RbEuSe2 (R-3m)

This crystal was built from RbEuS2 (R-3m) by replacing S by Se.

How was it computed?
Structure relaxed by PBEsol in the program VASP. Relaxed separately: the machine-learned potential SevenNet-0 and r2SCAN (VASP).

Computing times, on virtual CPUs of a shared Intel Xeon server
Method | k-points | One run
PBEsol (VASP) | 9×9×9 | 2.6 min on 4 CPUs
r2SCAN (VASP) | 9×9×9 | 3.3 min on 12 CPUs
MVS (VASP) | 9×9×9 | 52 min on 2 CPUs
SevenNet-0 | n/a | under 1 s on 1 CPU
One run is the wall time to compute the 4-atom cell from scratch, at fixed geometry with those k-points, plus any analysis of its bands, orbitals and charges, which differs between methods.

PBEsol: The 4f electrons are frozen in the core as in Yb3+, so there are no 4f levels or moments; without U the 4f levels lie too near the Fermi level. r2SCAN: The 4f electrons are frozen in the core as in Yb3+, so there are no 4f levels or moments; without U the 4f levels lie too near the Fermi level. The Fermi velocity is from interpolated bands, which at times puts it 10 to 20% too low. The density of states is a broadened average over interpolated bands, and can be 20% or more from the value at the Fermi level itself. The spins were started parallel, and another order may lie lower.

Where are the atoms?
The crystal is trigonal, R-3m (No. 166, hexagonal axes), with a = 4.295 Å, c = 23.447 Å. Its sites are Se 6c (0, 0, 0.2328); Rb 3a (0, 0, 0); Eu 3b (0, 0, 1/2).

What does the calculation predict?
Property | PBEsol | SevenNet-0 | r2SCAN
Formation energy (eV/atom) | −1.539 | −1.491 | −1.777
Spin moment per atom (μB) | 1.50 | n/a | 1.50
Volume per atom (Å³) | 31.21 | 33.30 | 32.68
Bulk modulus (GPa) | n/a | 28 | n/a
Density of states at E_F (states/eV per atom) | 1.08 | n/a | 0.62
Mean Fermi velocity (10⁵ m/s) | 1.4 | n/a | 1.6

It has no band gap in PBEsol, and the states at the Fermi level are mainly Eu f. The hybrid HSE06 in the program VASP has no result, as it failed a test of convergence.

What is known of its stability?
At 0 K, SevenNet-0 finds no imaginary vibration in a supercell of 16 atoms.